Relaxed structures: SnCd3SSe3

Hydrostatic pressure was applied to SnCd3SSe3. The atoms and the lattice relaxed at each pressure.

SnCd3SSe3 (R3m), relaxed in r2SCAN (our DFT code):
{"group": "R3m", "cell": {"a": 4.039, "c": 39.564}, "sites": [["Cd", "3a", 0, 0, 0.0034], ["Cd", "3a", 0, 0, 0.4951], ["Cd", "3a", 0, 0, 0.7522], ["S", "3a", 0, 0, 0.1241], ["Se", "3a", 0, 0, 0.3774], ["Se", "3a", 0, 0, 0.6287], ["Se", "3a", 0, 0, 0.8698], ["Sn", "3a", 0, 0, 0.2492]]}

SnCd3SSe3 (R3m), relaxed in PBEsol+D3(BJ) (VASP):
{"group": "R3m", "cell": {"a": 3.954, "c": 38.597}, "sites": [["Cd", "3a", 0, 0, 0.0035], ["Cd", "3a", 0, 0, 0.4949], ["Cd", "3a", 0, 0, 0.7523], ["S", "3a", 0, 0, 0.1244], ["Se", "3a", 0, 0, 0.3773], ["Se", "3a", 0, 0, 0.6282], ["Se", "3a", 0, 0, 0.8702], ["Sn", "3a", 0, 0, 0.2492]]}

SnCd3SSe3 (R3m), relaxed in HSE06 (our DFT code):
{"group": "R3m", "cell": {"a": 4.042, "c": 39.553}, "sites": [["Cd", "3a", 0, 0, 0.2478], ["Cd", "3a", 0, 0, 0.5047], ["Cd", "3a", 0, 0, 0.9967], ["S", "3a", 0, 0, 0.876], ["Se", "3a", 0, 0, 0.1303], ["Se", "3a", 0, 0, 0.3712], ["Se", "3a", 0, 0, 0.6225], ["Sn", "3a", 0, 0, 0.7507]]}

SnCd3SSe3 (R3m), relaxed in rev-vdW-DF2 (CP2K):
{"group": "R3m", "cell": {"a": 4.085, "c": 39.906}, "sites": [["Cd", "3a", 0, 0, 0.0036], ["Cd", "3a", 0, 0, 0.495], ["Cd", "3a", 0, 0, 0.7522], ["S", "3a", 0, 0, 0.1242], ["Se", "3a", 0, 0, 0.3774], ["Se", "3a", 0, 0, 0.6289], ["Se", "3a", 0, 0, 0.8696], ["Sn", "3a", 0, 0, 0.2492]]}

SnCd3SSe3 (R3m), at 0.5 GPa, relaxed in r2SCAN (our DFT code):
{"group": "R3m", "cell": {"a": 4.03, "c": 39.462}, "sites": [["Cd", "3a", 0, 0, 0.2478], ["Cd", "3a", 0, 0, 0.5049], ["Cd", "3a", 0, 0, 0.9966], ["S", "3a", 0, 0, 0.8759], ["Se", "3a", 0, 0, 0.1302], ["Se", "3a", 0, 0, 0.3713], ["Se", "3a", 0, 0, 0.6226], ["Sn", "3a", 0, 0, 0.7508]]}

SnCd3SSe3 (R3m), at 0.5 GPa, relaxed in PBEsol (our DFT code):
{"group": "R3m", "cell": {"a": 3.987, "c": 38.975}, "sites": [["Cd", "3a", 0, 0, 0.0035], ["Cd", "3a", 0, 0, 0.4949], ["Cd", "3a", 0, 0, 0.7523], ["S", "3a", 0, 0, 0.1243], ["Se", "3a", 0, 0, 0.3773], ["Se", "3a", 0, 0, 0.6285], ["Se", "3a", 0, 0, 0.87], ["Sn", "3a", 0, 0, 0.2492]]}

SnCd3SSe3 (R3m), at 0.5 GPa, relaxed in HSE06 (our DFT code):
{"group": "R3m", "cell": {"a": 4.032, "c": 39.453}, "sites": [["Cd", "3a", 0, 0, 0.2478], ["Cd", "3a", 0, 0, 0.5047], ["Cd", "3a", 0, 0, 0.9967], ["S", "3a", 0, 0, 0.8759], ["Se", "3a", 0, 0, 0.1303], ["Se", "3a", 0, 0, 0.3712], ["Se", "3a", 0, 0, 0.6225], ["Sn", "3a", 0, 0, 0.7507]]}

SnCd3SSe3 (R3m), at 0.5 GPa, relaxed in rev-vdW-DF2 (CP2K):
{"group": "R3m", "cell": {"a": 4.074, "c": 39.796}, "sites": [["Cd", "3a", 0, 0, 0.0035], ["Cd", "3a", 0, 0, 0.495], ["Cd", "3a", 0, 0, 0.7522], ["S", "3a", 0, 0, 0.1242], ["Se", "3a", 0, 0, 0.3774], ["Se", "3a", 0, 0, 0.6289], ["Se", "3a", 0, 0, 0.8696], ["Sn", "3a", 0, 0, 0.2492]]}

SnCd3SSe3 (R3m), at 1 GPa, relaxed in r2SCAN (our DFT code):
{"group": "R3m", "cell": {"a": 4.021, "c": 39.37}, "sites": [["Cd", "3a", 0, 0, 0.2478], ["Cd", "3a", 0, 0, 0.5049], ["Cd", "3a", 0, 0, 0.9966], ["S", "3a", 0, 0, 0.8759], ["Se", "3a", 0, 0, 0.1302], ["Se", "3a", 0, 0, 0.3713], ["Se", "3a", 0, 0, 0.6226], ["Sn", "3a", 0, 0, 0.7508]]}

SnCd3SSe3 (R3m), at 1 GPa, relaxed in PBEsol (our DFT code):
{"group": "R3m", "cell": {"a": 3.978, "c": 38.884}, "sites": [["Cd", "3a", 0, 0, 0.2477], ["Cd", "3a", 0, 0, 0.5051], ["Cd", "3a", 0, 0, 0.9965], ["S", "3a", 0, 0, 0.8757], ["Se", "3a", 0, 0, 0.13], ["Se", "3a", 0, 0, 0.3715], ["Se", "3a", 0, 0, 0.6227], ["Sn", "3a", 0, 0, 0.7508]]}

SnCd3SSe3 (R3m), at 1 GPa, relaxed in HSE06 (our DFT code):
{"group": "R3m", "cell": {"a": 4.023, "c": 39.357}, "sites": [["Cd", "3a", 0, 0, 0.0033], ["Cd", "3a", 0, 0, 0.4953], ["Cd", "3a", 0, 0, 0.7522], ["S", "3a", 0, 0, 0.1241], ["Se", "3a", 0, 0, 0.3775], ["Se", "3a", 0, 0, 0.6288], ["Se", "3a", 0, 0, 0.8697], ["Sn", "3a", 0, 0, 0.2493]]}

SnCd3SSe3 (R3m), at 1 GPa, relaxed in rev-vdW-DF2 (CP2K):
{"group": "R3m", "cell": {"a": 4.064, "c": 39.686}, "sites": [["Cd", "3a", 0, 0, 0.0036], ["Cd", "3a", 0, 0, 0.495], ["Cd", "3a", 0, 0, 0.7522], ["S", "3a", 0, 0, 0.1242], ["Se", "3a", 0, 0, 0.3774], ["Se", "3a", 0, 0, 0.6289], ["Se", "3a", 0, 0, 0.8696], ["Sn", "3a", 0, 0, 0.2492]]}

SnCd3SSe3 (R3m), at 1.5 GPa, relaxed in r2SCAN (our DFT code):
{"group": "R3m", "cell": {"a": 4.011, "c": 39.276}, "sites": [["Cd", "3a", 0, 0, 0.2478], ["Cd", "3a", 0, 0, 0.5049], ["Cd", "3a", 0, 0, 0.9966], ["S", "3a", 0, 0, 0.8759], ["Se", "3a", 0, 0, 0.1302], ["Se", "3a", 0, 0, 0.3713], ["Se", "3a", 0, 0, 0.6226], ["Sn", "3a", 0, 0, 0.7508]]}

SnCd3SSe3 (R3m), at 1.5 GPa, relaxed in PBEsol (our DFT code):
{"group": "R3m", "cell": {"a": 3.97, "c": 38.795}, "sites": [["Cd", "3a", 0, 0, 0.0035], ["Cd", "3a", 0, 0, 0.4948], ["Cd", "3a", 0, 0, 0.7523], ["S", "3a", 0, 0, 0.1243], ["Se", "3a", 0, 0, 0.3773], ["Se", "3a", 0, 0, 0.6285], ["Se", "3a", 0, 0, 0.87], ["Sn", "3a", 0, 0, 0.2492]]}

SnCd3SSe3 (R3m), at 1.5 GPa, relaxed in PBEsol+D3(BJ) (VASP):
{"group": "R3m", "cell": {"a": 3.93, "c": 38.348}, "sites": [["Cd", "3a", 0, 0, 0.2476], ["Cd", "3a", 0, 0, 0.5051], ["Cd", "3a", 0, 0, 0.9965], ["S", "3a", 0, 0, 0.8756], ["Se", "3a", 0, 0, 0.1298], ["Se", "3a", 0, 0, 0.3718], ["Se", "3a", 0, 0, 0.6227], ["Sn", "3a", 0, 0, 0.7508]]}

SnCd3SSe3 (R3m), at 1.5 GPa, relaxed in HSE06 (our DFT code):
{"group": "R3m", "cell": {"a": 4.014, "c": 39.263}, "sites": [["Cd", "3a", 0, 0, 0.2478], ["Cd", "3a", 0, 0, 0.5048], ["Cd", "3a", 0, 0, 0.9967], ["S", "3a", 0, 0, 0.8759], ["Se", "3a", 0, 0, 0.1303], ["Se", "3a", 0, 0, 0.3712], ["Se", "3a", 0, 0, 0.6225], ["Sn", "3a", 0, 0, 0.7508]]}

SnCd3SSe3 (R3m), at 1.5 GPa, relaxed in rev-vdW-DF2 (CP2K):
{"group": "R3m", "cell": {"a": 4.054, "c": 39.583}, "sites": [["Cd", "3a", 0, 0, 0.2478], ["Cd", "3a", 0, 0, 0.5051], ["Cd", "3a", 0, 0, 0.9964], ["S", "3a", 0, 0, 0.8758], ["Se", "3a", 0, 0, 0.1304], ["Se", "3a", 0, 0, 0.3711], ["Se", "3a", 0, 0, 0.6226], ["Sn", "3a", 0, 0, 0.7508]]}
